Relaxed structures: SrTiO3

One point defect at a time was put into SrTiO3: O vacancy; Ti-on-Sr antisite; Li interstitial. The perfect cell has 40 atoms. Its lattice was held, and the atoms relaxed.

A neutral O vacancy in SrTiO3 (Pm-3m), 40-atom cell, relaxed in r2SCAN+D3(BJ)-ATM:
{"group": "P4/mmm", "cell": {"a": 7.797, "c": 7.797}, "sites": [["O", "1a", 0, 0, 0], ["O", "1b", 0, 0, 0.5], ["O", "1d", 0.5, 0.5, 0.5], ["O", "2e", 0, 0.5, 0.5], ["O", "2f", 0, 0.5, 0], ["O", "8s", 0, 0.2502, 0.2511], ["O", "8t", 0.2545, 0.5, 0.2369], ["Sr", "4j", 0.2428, 0.2428, 0], ["Sr", "4k", 0.2446, 0.2446, 0.5], ["Ti", "2g", 0, 0, 0.2509], ["Ti", "2h", 0.5, 0.5, 0.2599], ["Ti", "4i", 0, 0.5, 0.2469]]}

A neutral Ti-on-Sr antisite in SrTiO3 (Pm-3m), 40-atom cell, spin-polarized, relaxed in r2SCAN (doubtful: the cell's symmetry or starting geometry may have kept it from a lower structure):
{"group": "Pm-3m", "cell": {"a": 7.814}, "sites": [["O", "12i", 0, 0.2468, 0.2468], ["O", "12j", 0.2487, 0.2487, 0.5], ["Sr", "1b", 0.5, 0.5, 0.5], ["Sr", "3c", 0, 0.5, 0.5], ["Sr", "3d", 0, 0, 0.5], ["Ti", "1a", 0, 0, 0], ["Ti", "8g", 0.2487, 0.2487, 0.2487]]}

A neutral Ti-on-Sr antisite in SrTiO3 (Pm-3m), 40-atom cell, spin-polarized, relaxed in r2SCAN+D3(BJ)-ATM (doubtful: the cell's symmetry or starting geometry may have kept it from a lower structure):
{"group": "Pm-3m", "cell": {"a": 7.797}, "sites": [["O", "12i", 0, 0.2468, 0.2468], ["O", "12j", 0.2487, 0.2487, 0.5], ["Sr", "1b", 0.5, 0.5, 0.5], ["Sr", "3c", 0, 0.5, 0.5], ["Sr", "3d", 0, 0, 0.5], ["Ti", "1a", 0, 0, 0], ["Ti", "8g", 0.2487, 0.2487, 0.2487]]}

A neutral Li interstitial in SrTiO3 (Pm-3m), 40-atom cell, relaxed in r2SCAN (doubtful: the cell's symmetry or starting geometry may have kept it from a lower structure):
{"group": "P4/mmm", "cell": {"a": 7.814, "c": 7.814}, "sites": [["Li", "1c", 0.5, 0.5, 0], ["O", "4l", 0, 0.2529, 0], ["O", "4m", 0, 0.2492, 0.5], ["O", "4n", 0.2581, 0.5, 0], ["O", "4o", 0.2502, 0.5, 0.5], ["O", "8r", 0.2494, 0.2494, 0.2504], ["Sr", "2g", 0, 0, 0.2478], ["Sr", "2h", 0.5, 0.5, 0.2922], ["Sr", "4i", 0, 0.5, 0.2503], ["Ti", "4j", 0.2492, 0.2492, 0], ["Ti", "4k", 0.2462, 0.2462, 0.5]]}

A neutral Li interstitial in SrTiO3 (Pm-3m), 40-atom cell, relaxed in r2SCAN+D3(BJ)-ATM (doubtful: the cell's symmetry or starting geometry may have kept it from a lower structure):
{"group": "P4/mmm", "cell": {"a": 7.797, "c": 7.797}, "sites": [["Li", "1c", 0.5, 0.5, 0], ["O", "4l", 0, 0.2529, 0], ["O", "4m", 0, 0.2492, 0.5], ["O", "4n", 0.258, 0.5, 0], ["O", "4o", 0.2501, 0.5, 0.5], ["O", "8r", 0.2495, 0.2495, 0.2504], ["Sr", "2g", 0, 0, 0.2478], ["Sr", "2h", 0.5, 0.5, 0.2919], ["Sr", "4i", 0, 0.5, 0.2502], ["Ti", "4j", 0.2492, 0.2492, 0], ["Ti", "4k", 0.2462, 0.2462, 0.5]]}
